Trigonal In5Ga3P4As4 from first principles

The starting structure is that of InP (F-43m), with 1/2 of the P replaced by As and 3/8 of the In replaced by Ga in one ordered arrangement.

How was it computed?
VASP relaxed the cell in r2SCAN, with PBE PAW potentials (P, Ga_d, As, In_d), a 520 eV cutoff, Gaussian smearing of 0.1 eV. That geometry also served for the hybrid HSE06 (VASP). A copy was also relaxed with PBEsol (VASP).

Computing times, on virtual CPUs of a shared Intel Xeon server
Method | k-points | One run
r2SCAN (VASP) | 7×7×7 | 3.5 min on 16 CPUs
PBEsol (VASP) | 7×7×7 | 2.8 min on 12 CPUs
TASK (VASP) | 7×7×7 | 20 min on 8 CPUs
HSE06 (VASP) | 4×4×4 | 1.9 h on 16 CPUs
One run is the wall time to compute the 16-atom cell from scratch, at fixed geometry with those k-points, plus any analysis of its bands, orbitals and charges, which differs between methods.

The formation energy's elemental references include orthorhombic P.

What does the calculation predict?
Property | Method and value
Band gap (eV) | r2SCAN gives 0.32, HSE06 gives 0.73, PBEsol gives 0.00
Formation energy (eV/atom) | r2SCAN gives −0.383, PBEsol gives −0.224
Volume per atom (Å³) | r2SCAN gives 24.97, PBEsol gives 24.75
Harmonic-mean electron mass (m_e) | r2SCAN gives 0.045

In r2SCAN the valence edge is mainly As p; the conduction edge is mainly Ga s and As s.

What is known of its stability?
At 0 K, the machine-learned potential PET-MAD-S 1.6 finds no imaginary vibration in a supercell of 64 atoms.

Where are the atoms?
The crystal is trigonal (R3m). Its primitive cell in fractional coordinates:
a, b, c = 4.129, 4.129, 27.163 Å; α, β, γ = 94.36°, 94.36°, 60°
P 0.0335 0.0335 0.1005
P 0.4092 0.4092 0.2277
P 0.1533 0.1533 0.4599
P 0.6579 0.6579 0.9737
Ga 0.7511 0.7511 0.2533
Ga 0.1242 0.1242 0.3727
Ga 0.8729 0.8729 0.6188
As 0.7814 0.7814 0.3442
As 0.5301 0.5301 0.5902
As 0.9031 0.9031 0.7092
As 0.2809 0.2809 0.8428
In 0.0021 0.0021 0.0062
In 0.3777 0.3777 0.133
In 0.4975 0.4975 0.4924
In 0.2486 0.2486 0.7458
In 0.6265 0.6265 0.8796